Relaxed structures: SnGeSe2

Sheets with different numbers of (001) layers were taken from layered SnGeSe2, stacked as in the bulk. Indices refer to the conventional cell of the ordered crystal (Pmc21). Each sheet stands free in vacuum, and its atoms and in-plane lattice relaxed.

A sheet of SnGeSe2 (Pmc21), 4 layers, relaxed in rev-vdW-DF2 (VASP):
16
Lattice="4.0414 0 0 0 4.4417 0 0 0 32.9105" pbc="T T F"
Sn 0 0.731 6.569
Se 2.021 3.245 6.914
Se 0 1.111 9.279
Ge 2.021 2.822 9.457
Sn 0 3.727 12.195
Se 2.021 1.19 12.564
Se 0 3.321 14.934
Ge 2.021 1.624 15.123
Sn 0 0.7 17.846
Se 2.021 3.237 18.218
Se 0 1.111 20.585
Ge 2.021 2.806 20.776
Sn 0 3.732 23.543
Se 2.021 1.225 23.807
Ge 2.021 1.613 26.336
Se 0 3.339 26.278
